Relaxed structures: Cu2InAlSe4

In Cu2InAlSe4, every Se atom was replaced by S or Te. Each began in the structure of Cu2InAlSe4, and the atoms and the lattice relaxed within its symmetry.

Cu2InAlSe4 (I-4), relaxed in PBE+D3 (CP2K):
{"group": "I-4", "cell": {"a": 5.702, "c": 11.399}, "sites": [["Al", "2d", 0, 0.5, 0.75], ["Cu", "2a", 0, 0, 0], ["Cu", "2c", 0, 0.5, 0.25], ["In", "2b", 0, 0, 0.5], ["Se", "8g", 0.2332, 0.2345, 0.8679]]}

Cu2InAlS4 (I-4), relaxed in PBEsol (ABINIT):
{"group": "I-4", "cell": {"a": 5.368, "c": 10.758}, "sites": [["Al", "2d", 0, 0.5, 0.75], ["Cu", "2a", 0, 0, 0], ["Cu", "2c", 0, 0.5, 0.25], ["In", "2b", 0, 0, 0.5], ["S", "8g", 0.2327, 0.2348, 0.8676]]}

Cu2InAlS4 (I-4), relaxed in PBE+D3 (CP2K):
{"group": "I-4", "cell": {"a": 5.409, "c": 10.794}, "sites": [["Al", "2d", 0, 0.5, 0.75], ["Cu", "2a", 0, 0, 0], ["Cu", "2c", 0, 0.5, 0.25], ["In", "2b", 0, 0, 0.5], ["S", "8g", 0.2308, 0.2377, 0.8669]]}

Cu2InAlTe4 (I-4), relaxed in PBE+D3 (CP2K):
{"group": "I-4", "cell": {"a": 6.14, "c": 12.282}, "sites": [["Al", "2d", 0, 0.5, 0.75], ["Cu", "2a", 0, 0, 0], ["Cu", "2c", 0, 0.5, 0.25], ["In", "2b", 0, 0, 0.5], ["Te", "8g", 0.2296, 0.7634, 0.1306]]}

Cu2InAlS4 (I-4), held on the lattice of Cu2InAlSe4, relaxed in PBEsol (ABINIT):
{"group": "I-4", "cell": {"a": 5.662, "c": 11.325}, "sites": [["Al", "2d", 0, 0.5, 0.75], ["Cu", "2a", 0, 0, 0], ["Cu", "2c", 0, 0.5, 0.25], ["In", "2b", 0, 0, 0.5], ["S", "8g", 0.2322, 0.2424, 0.8677]]}

Cu2InAlS4 (I-4), held on the lattice of Cu2InAlSe4, relaxed in PBE+D3 (CP2K):
{"group": "I-4", "cell": {"a": 5.7, "c": 11.394}, "sites": [["Al", "2d", 0, 0.5, 0.75], ["Cu", "2a", 0, 0, 0], ["Cu", "2c", 0, 0.5, 0.25], ["In", "2b", 0, 0, 0.5], ["S", "8g", 0.2299, 0.2451, 0.8668]]}
